Relaxed structures: OsO2

Films of OsO2 with (001) faces were cut to different thicknesses. Each has the bulk's composition, and bare surfaces. The in-plane lattice was held at the bulk's, and all atoms relaxed.

The (001) surface of OsO2 (P42/mnm), 6.4 Å film, relaxed in PBEsol (VASP):
12
Lattice="4.4721 0 0 0 4.4721 0 0 0 17.7895" pbc="T T F"
O 3.536 0.937 6.589
O 0.937 3.536 6.589
Os 2.236 2.236 6.658
Os 0 0 7.977
O 1.379 1.379 8.157
O 3.093 3.093 8.157
O 3.615 0.857 9.632
O 0.857 3.615 9.632
Os 2.236 2.236 9.812
Os 0 0 11.131
O 1.299 1.299 11.2
O 3.173 3.173 11.2

The (001) surface of OsO2 (P42/mnm), 8.0 Å film, relaxed in PBEsol (VASP):
15
Lattice="4.4721 0 0 0 4.4721 0 0 0 19.386" pbc="T T F"
O 3.539 0.934 6.631
Os 2.236 2.236 6.625
O 0.934 3.539 6.631
Os 0 0 8.029
O 1.375 1.375 8.137
O 3.097 3.097 8.137
O 3.623 0.849 9.693
Os 2.236 2.236 9.693
O 0.849 3.623 9.693
O 1.375 1.375 11.249
O 3.097 3.097 11.249
Os 0 0 11.357
O 3.539 0.934 12.755
Os 2.236 2.236 12.761
O 0.934 3.539 12.755

The (001) surface of OsO2 (P42/mnm), 9.6 Å film, relaxed in PBEsol (VASP):
18
Lattice="4.4721 0 0 0 4.4721 0 0 0 20.9825" pbc="T T F"
O 3.534 0.938 6.629
Os 2.236 2.236 6.634
O 0.938 3.534 6.629
Os 0 0 8.01
O 1.376 1.376 8.15
O 3.096 3.096 8.15
O 3.621 0.851 9.675
Os 2.236 2.236 9.735
O 0.851 3.621 9.675
Os 0 0 11.248
O 1.385 1.385 11.308
O 3.087 3.087 11.308
O 3.612 0.86 12.832
O 0.86 3.612 12.832
Os 2.236 2.236 12.972
Os 0 0 14.348
O 1.298 1.298 14.353
O 3.174 3.174 14.353

The (001) surface of OsO2 (P42/mnm), 11.2 Å film, relaxed in PBEsol (VASP):
21
Lattice="4.4721 0 0 0 4.4721 0 0 0 22.579" pbc="T T F"
O 3.535 0.937 6.633
Os 2.236 2.236 6.628
O 0.937 3.535 6.633
Os 0 0 8.017
O 1.376 1.376 8.143
O 3.097 3.097 8.143
O 3.623 0.849 9.686
Os 2.236 2.236 9.713
O 0.849 3.623 9.686
Os 0 0 11.29
O 1.383 1.383 11.29
O 3.089 3.089 11.29
O 3.623 0.849 12.893
Os 2.236 2.236 12.866
O 0.849 3.623 12.893
O 1.376 1.376 14.436
O 3.097 3.097 14.436
Os 0 0 14.562
O 3.535 0.937 15.946
O 0.937 3.535 15.946
Os 2.236 2.236 15.951
